Relaxed structures: MgS

One point defect at a time was put into strained MgS: S vacancy; Mg interstitial; O interstitial. The perfect cell has 36 atoms. Its lattice was held, and the atoms relaxed.

MgS (P63mc), under +1.6% of biaxial strain in the (0001) plane, relaxed in PBEsol (VASP):
{"group": "P6_3mc", "cell": {"a": 4.09, "c": 6.291}, "sites": [["Mg", "2b", "1/3", "2/3", 0.4921], ["S", "2b", "1/3", "2/3", 0.8829]]}

A neutral S vacancy in MgS (P63mc), under +1.6% of biaxial strain in the (0001) plane, 36-atom cell, relaxed in PBEsol (VASP):
{"group": "R3m", "cell": {"a": 12.271, "c": 18.874}, "sites": [["Mg", "3a", 0, 0, 0.0993], ["Mg", "3a", 0, 0, 0.4466], ["Mg", "3a", 0, 0, 0.7796], ["Mg", "9b", 0.1036, 0.2073, 0.9527], ["Mg", "9b", 0.1105, 0.5552, 0.2801], ["Mg", "9b", 0.1106, 0.2211, 0.2786], ["Mg", "18c", 0.0007, 0.3321, 0.7809], ["S", "3a", 0, 0, 0.3167], ["S", "3a", 0, 0, 0.6498], ["S", "9b", 0.1094, 0.2188, 0.1471], ["S", "9b", 0.1096, 0.2192, 0.821], ["S", "9b", 0.111, 0.5555, 0.1499], ["S", "18c", 0.0002, 0.3317, 0.9835]]}

A neutral Mg interstitial in MgS (P63mc), under +1.6% of biaxial strain in the (0001) plane, 36-atom cell, relaxed in PBEsol (VASP):
{"group": "R3m", "cell": {"a": 12.271, "c": 18.874}, "sites": [["Mg", "3a", 0, 0, 0.2626], ["Mg", "9b", 0.1026, 0.2051, 0.3528], ["Mg", "9b", 0.1085, 0.217, 0.9983], ["Mg", "9b", 0.1107, 0.2214, 0.6677], ["Mg", "9b", 0.2188, 0.4376, 0.828], ["Mg", "9b", 0.2193, 0.4385, 0.1763], ["Mg", "9b", 0.2221, 0.4442, 0.498], ["S", "9b", 0.1067, 0.2135, 0.209], ["S", "9b", 0.1098, 0.5549, 0.2041], ["S", "9b", 0.1101, 0.2203, 0.8681], ["S", "9b", 0.2109, 0.4218, 0.049], ["S", "9b", 0.2201, 0.4401, 0.368], ["S", "9b", 0.2219, 0.4439, 0.7002]]}

A neutral O interstitial in MgS (P63mc), under +1.6% of biaxial strain in the (0001) plane, 36-atom cell, relaxed in PBEsol (VASP):
37
Lattice="-6.1353 -3.5422 6.2914 0 -7.0845 -6.2914 6.1353 -3.5422 6.2914" pbc="T T T"
S 2.039 -8.269 -3.933
S -2.047 -8.248 -3.94
S 0.123 -4.69 -3.943
S -0.116 -9.513 -0.887
S -4.126 -9.458 -0.846
S 0.018 -2.351 -0.793
S 4.046 -9.392 -0.721
S 2.07 -5.969 -0.721
S -1.956 -5.92 -0.72
Mg 1.888 -8.356 -0.111
Mg -2.09 -8.295 -0.111
Mg 0.064 -4.713 -0.089
O 1.337 -8.674 1.739
S -4.071 -4.712 2.223
S -0.022 -11.836 2.339
S -2.081 -8.27 2.339
S 4.18 -4.633 2.349
S 0.014 -4.733 2.352
Mg -0.036 -9.466 2.919
S 2.385 -8.069 2.913
Mg -2.067 -5.902 2.982
Mg -0.022 -2.374 2.982
Mg -4.048 -9.47 3.106
Mg 4.353 -9.511 3.136
Mg 2.12 -5.644 3.136
S -0.012 -9.453 5.407
S -2.073 -5.929 5.445
S 2.075 -5.818 5.571
Mg 2.055 -8.259 5.999
Mg 0.003 -11.782 6.177
Mg -2.021 -8.275 6.177
Mg -4.072 -4.713 6.186
Mg -0.048 -4.747 6.18
Mg 4.131 -4.672 6.203
Mg 0.063 -9.41 9.326
Mg 2.035 -5.923 9.273
Mg -2.045 -5.855 9.397
